Relaxed structures: ScVO4

In ScVO4, a fraction x of the Sc atoms was replaced by Y. Every composition used one cell of 12 atoms with 2 of these sites, and the atoms and the lattice relaxed.

ScVO4 (I41/a), relaxed in GAM (VASP):
{"group": "I4_1/a", "origin": 2, "cell": {"a": 4.903, "c": 10.923}, "sites": [["O", "16f", 0.1619, 0.4883, 0.7955], ["Sc", "4b", 0, 0.25, 0.625], ["V", "4a", 0, 0.25, 0.125]]}

YScV2O8 (I-4), relaxed in PBEsol (VASP):
{"group": "I-4", "cell": {"a": 4.928, "c": 10.845}, "sites": [["O", "8g", 0.1464, 0.2422, 0.8351], ["O", "8g", 0.1613, 0.7412, 0.421], ["Sc", "2a", 0, 0, 0], ["V", "2b", 0, 0, 0.5], ["V", "2d", 0, 0.5, 0.75], ["Y", "2c", 0, 0.5, 0.25]]}

YScV2O8 (I-4), relaxed in GAM (VASP):
{"group": "I-4", "cell": {"a": 4.996, "c": 11.158}, "sites": [["O", "8g", 0.1449, 0.2427, 0.8321], ["O", "8g", 0.1589, 0.7412, 0.4234], ["Sc", "2a", 0, 0, 0], ["V", "2b", 0, 0, 0.5], ["V", "2d", 0, 0.5, 0.75], ["Y", "2c", 0, 0.5, 0.25]]}

YScV2O8 (I-4), relaxed in LDA (GPAW):
{"group": "I-4", "cell": {"a": 4.863, "c": 10.681}, "sites": [["O", "8g", 0.1462, 0.2428, 0.8355], ["O", "8g", 0.1615, 0.7418, 0.4208], ["Sc", "2a", 0, 0, 0], ["V", "2b", 0, 0, 0.5], ["V", "2d", 0, 0.5, 0.75], ["Y", "2c", 0, 0.5, 0.25]]}
